In7P5As2 (C2)

The starting structure is that of InP (F-43m), with 2/7 of the P replaced by As in one ordered arrangement.

Structure relaxed by r2SCAN in the program VASP. Also run on that structure: the hybrid HSEsol (VASP). Relaxed separately: PBEsol (VASP).

Computing times, on virtual CPUs of a shared server
Method | k-points | One run
r2SCAN (VASP) | 5×5×3 | not given
r2SCAN (GPAW) | 5×5×3 | 4 min on 8 CPUs
PBEsol (VASP) | 5×5×3 | not given
SCAN (VASP) | 5×5×3 | not given
HSEsol (VASP) | 3×3×2 | not given
One run is the wall time to compute the 14-atom cell from scratch, at fixed geometry with those k-points, plus any analysis of its bands, orbitals and charges, which differs between methods.

The formation energy's elemental references include orthorhombic P.

The crystal is monoclinic (C2). Its primitive cell in fractional coordinates:
a, b, c = 7.303, 7.303, 9.426 Å; α, β, γ = 97.41°, 97.41°, 48.19°
P 0.4658 0.3939 0.7876
P 0.8933 0.823 0.0692
P 0.177 0.1067 0.9308
P 0.6061 0.5342 0.2124
P 0.0363 0.9637 0.5
As 0.3217 0.2502 0.354
As 0.7498 0.6783 0.646
In 0.9891 0.4374 0.1378
In 0.4268 0.8516 0.4259
In 0.8622 0.2754 0.7166
In 0.2864 0.7136 0
In 0.7246 0.1378 0.2834
In 0.1484 0.5732 0.5741
In 0.5626 0.0109 0.8622

Property | r2SCAN | HSEsol | PBEsol
Band gap (eV) | 0.75 | 0.96 | 0.28
Formation energy (eV/atom) | −0.375 | n/a | −0.199
Volume per atom (Å³) | 26.50 | n/a | 26.16
Harmonic-mean electron mass (m_e) | 0.054 | n/a | n/a
Harmonic-mean hole mass (m_e) | 0.13 | n/a | n/a

In r2SCAN the gap is direct; the valence edge is mainly P p and As p; the conduction edge is mainly In s and P s.

At 0 K, the machine-learned potential PET-OMAD-S finds no imaginary vibration in a supercell of 56 atoms.